Relaxed structures: Cu2NiSn

Biaxial strain was applied to Cu2NiSn in the (001) plane. Positive strain is tensile. Indices refer to the conventional cell of the ordered crystal (Pmmn). The atoms and the rest of the lattice relaxed, so that the only stress is the imposed one.

Cu2NiSn (Pmmn), +1.5% biaxial strain in the (001) plane, relaxed in PBEsol (VASP):
{"group": "Pmmn", "origin": 2, "cell": {"a": 4.337, "b": 5.311, "c": 4.669}, "sites": [["Cu", "4e", 0.25, 0.5024, 0.1487], ["Ni", "2b", 0.25, 0.75, 0.6687], ["Sn", "2a", 0.25, 0.25, 0.6502]]}

Cu2NiSn (Pmmn), +3% biaxial strain in the (001) plane, relaxed in PBEsol (VASP):
{"group": "Pmmn", "origin": 2, "cell": {"a": 4.401, "b": 5.389, "c": 4.591}, "sites": [["Cu", "4e", 0.25, 0.5041, 0.1517], ["Ni", "2b", 0.25, 0.75, 0.6685], ["Sn", "2a", 0.25, 0.25, 0.6533]]}

Cu2NiSn (Pmmn), +4.5% biaxial strain in the (001) plane, relaxed in PBEsol (VASP) (doubtful):
{"group": "Pmmn", "origin": 2, "cell": {"a": 4.465, "b": 5.468, "c": 4.514}, "sites": [["Cu", "4e", 0.25, 0.5064, 0.1549], ["Ni", "2b", 0.25, 0.75, 0.6686], ["Sn", "2a", 0.25, 0.25, 0.6566]]}

Cu2NiSn (Pmmn), +4.5% biaxial strain in the (001) plane, other dimensions held, relaxed in PBEsol (VASP):
{"group": "Pmmn", "origin": 2, "cell": {"a": 4.465, "b": 5.468, "c": 4.746}, "sites": [["Cu", "4e", 0.25, 0.5039, 0.1472], ["Ni", "2b", 0.25, 0.75, 0.6671], ["Sn", "2a", 0.25, 0.25, 0.6493]]}
